Relaxed structures: AlIn3SbAs3

In AlIn3SbAs3, every As atom was replaced by N or P. Each began in the structure of AlIn3SbAs3, and the atoms and the lattice relaxed within its symmetry.

AlIn3SbP3 (R3m), held on the lattice of AlIn3SbAs3, relaxed in PBEsol (VASP):
{"group": "R3m", "cell": {"a": 8.609, "c": 10.59}, "sites": [["Al", "3a", 0, 0, 0.7349], ["In", "9b", 0.1733, 0.3466, 0.0888], ["P", "9b", 0.1735, 0.3469, 0.3368], ["Sb", "3a", 0, 0, 0.9885]]}
